Relaxed structures from a DFT study of H on N's site in AlN (P63mc); H relaxed off the site, like an interstitial beside a vacancy

They can include metastable forms, forms that only their symmetry keeps from distorting, and reference structures, such as a clean host or a free molecule. Many lattices were held, and may come from another functional.

A supercell with the defect (36 Al, 1 H and 35 N atoms, charge -2), relaxed in r2SCAN:
72
Lattice="9.3154 0 0 4.6577 8.0673 0 0 0 9.952" pbc="T T T"
Al 3.097 1.786 0.017
Al 6.262 1.784 0.036
Al 9.395 1.848 0.021
Al 4.67 4.481 0.022
Al 7.798 4.455 0.023
Al 10.862 4.463 0.02
Al 9.32 7.172 0.013
Al 12.442 7.206 0.017
H 8.287 2.36 1.255
N 3.136 1.794 1.91
N 6.125 1.779 1.925
N 4.65 4.507 1.915
N 7.751 4.52 1.913
N 10.839 4.466 1.91
N 6.207 7.203 1.895
N 9.311 7.169 1.907
N 12.427 7.257 1.92
Al 1.447 1.012 2.415
Al 9.221 3.297 2.442
Al 4.632 0.883 2.511
Al 3.087 3.583 2.477
Al 6.225 3.574 2.49
Al 4.653 6.319 2.486
Al 7.756 6.286 2.49
Al 10.865 6.275 2.485
Al 7.775 1.058 2.605
N 1.566 0.886 4.39
N 4.632 0.886 4.411
N 3.106 3.588 4.383
N 6.196 3.579 4.4
N 9.314 3.624 4.416
N 4.645 6.277 4.39
N 7.754 6.282 4.39
N 10.856 6.268 4.385
N 7.654 0.837 4.518
Al 9.268 1.786 4.824
Al 3.086 1.791 4.964
Al 6.165 1.788 5.019
Al 4.653 4.484 4.973
Al 7.762 4.483 4.957
Al 10.859 4.479 4.955
Al 12.393 7.143 5.007
Al 6.205 7.18 4.959
Al 9.31 7.164 4.985
N 9.316 1.79 6.803
N 3.118 1.802 6.86
N 6.194 1.801 6.908
N 4.662 4.481 6.88
N 7.748 4.488 6.858
N 10.892 4.491 6.856
N 12.423 7.143 6.899
N 6.208 7.153 6.856
N 9.32 7.165 6.889
Al 1.547 0.898 7.398
Al 7.782 0.898 7.432
Al 9.323 3.581 7.392
Al 4.652 0.897 7.489
Al 3.108 3.585 7.468
Al 6.216 3.588 7.483
Al 4.663 6.27 7.477
Al 7.76 6.268 7.472
Al 10.873 6.263 7.493
N 1.604 0.871 9.263
N 7.802 0.891 9.322
N 9.342 3.639 9.257
N 4.676 0.898 9.377
N 3.12 3.586 9.365
N 6.222 3.585 9.377
N 4.669 6.271 9.374
N 7.77 6.268 9.367
N 10.886 6.279 9.391
Al 6.221 7.191 9.95

A supercell with the defect (96 Al, 1 H and 95 N atoms, charge -2), relaxed in r2SCAN:
192
Lattice="12.4205 0 0 6.2102 10.7565 0 0 0 14.928" pbc="T T T"
Al 12.418 1.701 0.037
Al 3.087 1.777 0.003
Al 6.219 1.785 0.019
Al 9.361 1.781 0.035
Al 13.951 4.441 0.027
Al 4.652 4.471 0.018
Al 7.779 4.47 0.025
Al 6.213 7.172 0.017
Al 9.326 7.161 0.02
Al 12.42 7.157 0.019
Al 15.523 7.164 0.021
Al 7.759 9.874 0.022
Al 10.867 9.856 0.013
Al 13.984 9.862 0.015
Al 17.095 9.879 0.028
Al 10.901 4.434 0.052
H 11.43 2.416 1.268
N 3.081 1.779 1.901
N 6.196 1.787 1.916
N 9.285 1.784 1.922
N 13.895 4.42 1.93
N 4.629 4.472 1.917
N 7.755 4.48 1.921
N 10.83 4.574 1.937
N 6.198 7.17 1.914
N 9.309 7.184 1.915
N 12.42 7.182 1.918
N 15.511 7.165 1.918
N 7.789 9.814 1.912
N 10.874 9.857 1.912
N 13.972 9.86 1.911
N 17.09 9.908 1.918
Al 1.406 0.92 2.426
Al 4.631 0.896 2.495
Al 7.77 0.897 2.504
Al 11.075 1.125 2.464
Al 3.056 3.56 2.501
Al 6.2 3.582 2.495
Al 9.342 3.574 2.508
Al 13.949 6.243 2.501
Al 4.646 6.272 2.497
Al 7.762 6.279 2.496
Al 10.858 6.311 2.519
Al 6.208 8.99 2.489
Al 9.318 8.967 2.506
Al 12.43 8.97 2.501
Al 15.546 8.995 2.495
Al 12.278 3.49 2.62
N 1.571 0.887 4.402
N 4.655 0.903 4.398
N 7.748 0.901 4.406
N 10.831 0.876 4.439
N 3.096 3.594 4.405
N 6.204 3.59 4.398
N 9.31 3.601 4.419
N 4.656 6.276 4.399
N 7.76 6.282 4.401
N 10.855 6.315 4.42
N 13.979 6.297 4.401
N 6.209 8.963 4.398
N 9.319 8.971 4.408
N 12.422 8.973 4.403
N 15.522 8.964 4.397
N 12.416 3.711 4.537
Al 12.402 1.835 4.837
Al 3.089 1.79 4.973
Al 6.203 1.796 4.98
Al 9.316 1.792 4.975
Al 4.651 4.483 4.98
Al 7.757 4.486 4.982
Al 10.845 4.527 5.024
Al 13.983 4.52 5.018
Al 6.207 7.178 4.978
Al 9.304 7.189 4.994
Al 12.421 7.18 4.992
Al 15.526 7.183 4.978
Al 7.759 9.876 4.971
Al 10.866 9.868 4.983
Al 13.977 9.868 4.982
Al 17.074 9.87 4.972
N 12.421 1.804 6.839
N 3.111 1.801 6.882
N 6.207 1.798 6.884
N 9.302 1.803 6.887
N 4.661 4.487 6.883
N 7.753 4.489 6.886
N 10.843 4.507 6.918
N 13.996 4.504 6.915
N 6.208 7.168 6.881
N 9.308 7.179 6.894
N 12.422 7.178 6.895
N 15.527 7.176 6.883
N 7.762 9.858 6.88
N 10.87 9.864 6.885
N 13.972 9.863 6.885
N 17.077 9.85 6.884
Al 1.538 0.909 7.429
Al 10.878 0.907 7.42
Al 12.42 3.589 7.423
Al 4.656 0.901 7.466
Al 7.762 0.901 7.466
Al 3.112 3.59 7.472
Al 6.209 3.589 7.472
Al 9.305 3.591 7.473
Al 4.657 6.278 7.47
Al 7.759 6.278 7.475
Al 10.864 6.289 7.485
Al 13.978 6.287 7.484
Al 6.21 8.964 7.457
Al 9.313 8.972 7.468
Al 12.422 8.97 7.475
Al 15.528 8.968 7.467
N 1.558 0.896 9.341
N 10.867 0.895 9.337
N 12.423 3.591 9.341
N 4.665 0.895 9.364
N 7.76 0.894 9.365
N 3.115 3.589 9.367
N 6.213 3.586 9.373
N 9.311 3.59 9.369
N 4.659 6.275 9.373
N 7.765 6.274 9.375
N 10.871 6.284 9.381
N 13.976 6.284 9.379
N 6.214 8.956 9.354
N 9.323 8.963 9.365
N 12.424 8.966 9.375
N 15.522 8.96 9.366
Al 3.108 1.793 9.938
Al 9.318 1.792 9.938
Al 12.421 1.795 9.918
Al 10.873 4.479 9.947
Al 13.973 4.48 9.944
Al 7.763 9.858 9.935
Al 17.082 9.858 9.932
Al 6.213 1.791 9.963
Al 4.66 4.482 9.966
Al 7.766 4.481 9.968
Al 6.212 7.171 9.963
Al 9.317 7.173 9.967
Al 12.423 7.173 9.972
Al 15.527 7.173 9.969
Al 10.87 9.861 9.961
Al 13.977 9.861 9.963
N 3.12 1.795 11.826
N 9.313 1.793 11.828
N 12.425 1.782 11.807
N 10.875 4.473 11.843
N 13.98 4.477 11.838
N 7.766 9.842 11.823
N 17.082 9.84 11.82
N 6.215 1.789 11.86
N 4.663 4.479 11.863
N 7.768 4.477 11.865
N 6.214 7.162 11.86
N 9.32 7.164 11.863
N 12.425 7.166 11.867
N 15.527 7.165 11.867
N 10.872 9.856 11.858
N 13.979 9.857 11.861
Al 1.563 0.887 12.396
Al 10.87 0.883 12.402
Al 3.104 3.579 12.446
Al 12.43 3.565 12.438
Al 6.214 8.964 12.443
Al 4.658 0.896 12.452
Al 7.776 0.898 12.457
Al 6.216 3.581 12.46
Al 9.33 3.576 12.454
Al 4.661 6.271 12.459
Al 7.768 6.27 12.46
Al 10.874 6.258 12.46
Al 13.976 6.26 12.461
Al 9.314 8.962 12.454
Al 12.425 8.961 12.458
Al 15.537 8.964 12.458
N 1.601 0.865 14.249
N 4.667 0.894 14.347
N 7.772 0.898 14.349
N 10.84 0.851 14.252
N 3.107 3.579 14.343
N 9.328 3.577 14.348
N 12.445 3.558 14.306
N 6.216 8.956 14.337
N 9.321 8.954 14.346
N 6.215 3.583 14.356
N 4.66 6.267 14.354
N 7.767 6.267 14.356
N 10.876 6.254 14.351
N 13.976 6.255 14.361
N 12.427 8.958 14.353
N 15.534 8.954 14.355

A supercell with the defect (36 Al, 1 H and 35 N atoms, charge -2), relaxed in HSE06 with r2SCAN's correction to the forces for the k-mesh:
72
Lattice="9.3133 0 0 4.6567 8.0656 0 0 0 9.9491" pbc="T T T"
Al 3.103 1.784 0.018
Al 6.27 1.785 0.041
Al 9.39 1.821 0.028
Al 7.803 4.446 0.035
Al 4.672 4.48 0.028
Al 10.861 4.458 0.025
Al 6.225 7.187 0.005
Al 9.322 7.17 0.019
Al 12.444 7.204 0.025
H 8.272 2.394 1.228
N 3.128 1.791 1.912
N 6.129 1.779 1.93
N 10.819 4.447 1.919
N 4.641 4.502 1.921
N 7.74 4.532 1.925
N 6.209 7.19 1.902
N 9.31 7.168 1.913
N 12.426 7.255 1.927
Al 1.44 1.001 2.399
Al 4.634 0.886 2.513
Al 9.193 3.337 2.487
Al 3.082 3.579 2.483
Al 6.223 3.577 2.497
Al 4.654 6.316 2.489
Al 7.756 6.293 2.5
Al 10.864 6.273 2.489
Al 7.792 1.077 2.6
N 1.56 0.896 4.383
N 4.636 0.891 4.412
N 3.107 3.593 4.388
N 6.2 3.586 4.406
N 9.316 3.642 4.445
N 4.649 6.279 4.394
N 7.758 6.291 4.4
N 10.86 6.273 4.389
N 7.667 0.846 4.516
Al 9.269 1.798 4.844
Al 3.085 1.793 4.962
Al 6.17 1.791 5.018
Al 4.653 4.485 4.979
Al 7.757 4.493 4.973
Al 10.862 4.488 4.969
Al 12.396 7.147 5.006
Al 6.203 7.186 4.96
Al 9.312 7.167 4.991
N 9.316 1.789 6.811
N 3.119 1.801 6.859
N 6.193 1.801 6.907
N 4.662 4.478 6.885
N 7.746 4.487 6.871
N 10.892 4.491 6.868
N 12.421 7.139 6.898
N 6.207 7.151 6.857
N 9.32 7.163 6.895
Al 1.553 0.898 7.4
Al 7.781 0.897 7.43
Al 9.325 3.581 7.402
Al 4.655 0.899 7.491
Al 3.111 3.584 7.473
Al 6.217 3.587 7.489
Al 4.665 6.27 7.48
Al 7.761 6.27 7.48
Al 10.876 6.264 7.501
N 1.618 0.869 9.259
N 7.799 0.885 9.314
N 9.351 3.627 9.268
N 4.684 0.9 9.379
N 3.126 3.587 9.37
N 6.226 3.586 9.382
N 4.674 6.271 9.376
N 7.777 6.264 9.373
N 10.89 6.276 9.399

A supercell with the defect (36 Al, 1 H and 35 N atoms, charge -2), relaxed in PBEsol with r2SCAN's correction to the forces for the k-mesh:
72
Lattice="9.3391 0 0 4.6695 8.0879 0 0 0 9.9644" pbc="T T T"
Al 9.335 1.711 0.025
Al 3.105 1.781 0.006
Al 6.277 1.783 0.034
Al 7.821 4.448 0.044
Al 4.681 4.484 0.027
Al 10.881 4.459 0.023
Al 6.229 7.202 0.024
Al 9.343 7.186 0.018
Al 12.47 7.206 0.025
H 8.284 2.405 1.232
N 3.082 1.786 1.907
N 6.179 1.784 1.931
N 4.646 4.49 1.925
N 10.827 4.451 1.928
N 7.756 4.565 1.937
N 6.235 7.172 1.92
N 9.335 7.193 1.917
N 12.446 7.226 1.923
Al 1.397 0.952 2.424
Al 4.65 0.897 2.502
Al 7.964 1.103 2.457
Al 3.075 3.581 2.492
Al 6.245 3.589 2.499
Al 4.664 6.313 2.485
Al 7.782 6.32 2.519
Al 10.893 6.295 2.492
Al 9.226 3.491 2.602
N 1.573 0.9 4.402
N 4.662 0.904 4.405
N 7.755 0.886 4.429
N 3.11 3.609 4.401
N 6.229 3.613 4.411
N 4.673 6.293 4.394
N 7.785 6.321 4.422
N 10.898 6.308 4.396
N 9.342 3.71 4.524
Al 9.326 1.838 4.859
Al 3.105 1.801 4.971
Al 6.224 1.8 4.968
Al 4.668 4.498 4.985
Al 7.768 4.533 5.026
Al 10.909 4.531 5.015
Al 6.221 7.208 4.974
Al 9.345 7.198 5.001
Al 12.452 7.197 4.966
N 9.342 1.796 6.822
N 3.128 1.808 6.873
N 6.214 1.807 6.872
N 4.674 4.489 6.895
N 7.768 4.502 6.921
N 10.922 4.504 6.912
N 6.224 7.172 6.875
N 9.347 7.187 6.908
N 12.457 7.161 6.87
Al 1.557 0.902 7.415
Al 7.79 0.893 7.404
Al 9.35 3.581 7.444
Al 4.677 0.906 7.49
Al 3.123 3.594 7.493
Al 6.23 3.59 7.499
Al 4.674 6.289 7.483
Al 7.781 6.295 7.505
Al 10.912 6.292 7.509
N 1.608 0.872 9.286
N 7.759 0.851 9.272
N 9.372 3.568 9.336
N 4.687 0.901 9.388
N 3.129 3.591 9.393
N 6.238 3.588 9.397
N 4.681 6.281 9.384
N 7.794 6.275 9.398
N 10.908 6.277 9.411
